Mo4ReS10 (Cm)

The starting structure is that of MoS2 (R3m), with 1/5 of the Mo replaced by Re in one ordered arrangement.

Method
The DFT code relaxed the cell in PBE+D3(BJ), with the DFT code's soft PAW datasets, plane waves to 420 eV, Gaussian smearing of 0.1 eV.

Computing times, on virtual CPUs of a shared Intel Xeon (Granite Rapids) server
Method | k-points | One run
PBE+D3(BJ) | 11×11×11 | 2.7 min on 16 CPUs
r2SCAN | 11×11×11 | 3.9 min on 8 CPUs
One run is the wall time to compute the 15-atom cell from scratch, at fixed geometry with those k-points, plus any analysis of its bands, orbitals and charges, which differs between methods.

The density of states is a broadened average over interpolated bands, and can be 20% or more from the value at the Fermi level itself. The orbitals' densities at the program's own Fermi level add up to more than the PBE+D3(BJ) density of states. Two such values in three are over 10% too low, and some by half. The formation energy's elemental references include the S8 molecule.

Structure
data_Mo4ReS10
_symmetry_space_group_name_H-M 'Cm'
_symmetry_Int_Tables_number 8
_cell_length_a 12.139
_cell_length_b 3.138
_cell_length_c 14.018
_cell_angle_alpha 90
_cell_angle_beta 106.75
_cell_angle_gamma 90
loop_
_atom_site_label
_atom_site_fract_x
_atom_site_fract_y
_atom_site_fract_z
S1 0.1895 0 0.1163
S2 0.9444 0 0.1518
S3 0.7899 0 0.318
S4 0.5453 0 0.3526
S5 0.3894 0 0.5151
S6 0.1421 0 0.55
S7 0.9877 0 0.7145
S8 0.7433 0 0.7497
S9 0.5881 0 0.9154
S10 0.3442 0 0.9506
Mo1 0.9999 0 0.0004
Mo2 0.6 0 0.2
Mo3 0.7984 0 0.5984
Mo4 0.3989 0 0.799
Re1 0.2009 0 0.4022

Properties
Formation energy (eV/atom): PBE+D3(BJ) gives −0.893
Volume per atom (Å³): PBE+D3(BJ) gives 17.04
Density of states within 0.4 eV of E_F (states/eV per atom): PBE+D3(BJ) gives 0.29

It has no band gap in PBE+D3(BJ), and the states at the Fermi level are mainly Mo d, S p and Re d.